Relaxed structures: SmVO4

The outermost plane of O on both faces of a (101) film of SmVO4 was replaced by S or Se. The film has 24 atoms in its cell. They relaxed, at the in-plane lattice that an earlier step gave it.

A (101) film of SmVO4, about 9 Å thick, spin-polarized, relaxed in PBEsol:
24
Lattice="6.7116 0 0 -1.9223 4.7019 0 0 0 21.1126" pbc="T T F"
O 5.595 1.252 6.485
O 0.563 3.424 6.713
Sm 2.732 3.893 7.017
O 2.553 1.54 7.188
V -0.595 2.493 7.511
O 4.77 3.55 7.888
O 4.402 0.585 8.834
V 2.823 1.241 8.814
O 0.079 1.934 9.031
O 2.76 2.8 9.536
O 1.887 0.07 9.714
Sm 4.378 4.56 10.083
Sm 0.868 3.072 11.03
O 5.281 2.861 11.399
O 4.408 0.131 11.576
O 0.377 0.996 12.082
V 4.345 1.689 12.298
O 2.766 2.345 12.279
O 0.476 4.082 13.224
V 1.051 0.438 13.601
O 4.615 1.391 13.924
Sm 2.514 3.739 14.096
O 4.683 4.208 14.399
O 1.573 1.679 14.627

A (101) film of SmVO4, about 9 Å thick, with S for the outermost O, spin-polarized, relaxed in PBEsol:
24
Lattice="6.7116 0 0 -1.9223 4.7019 0 0 0 21.1444" pbc="T T F"
S 5.335 1.559 5.818
Sm 2.868 3.716 6.837
O 0.611 3.632 6.859
O 2.379 1.589 7.322
V -0.567 2.674 7.538
O 4.812 3.699 7.942
O 4.42 0.421 8.628
V 2.873 1.146 8.863
O 0.011 1.957 8.997
O 1.866 0.049 9.746
O 2.924 2.631 9.733
Sm 4.318 4.583 10.091
Sm 0.928 3.049 11.054
O 4.244 0.3 11.412
O 5.302 2.881 11.398
O 0.445 0.974 12.148
V 4.295 1.785 12.281
O 2.748 2.509 12.516
O 0.434 3.933 13.202
V 1.023 0.256 13.606
O 4.789 1.341 13.822
Sm 2.377 3.916 14.307
O 4.635 4.001 14.285
S 1.833 1.371 15.327
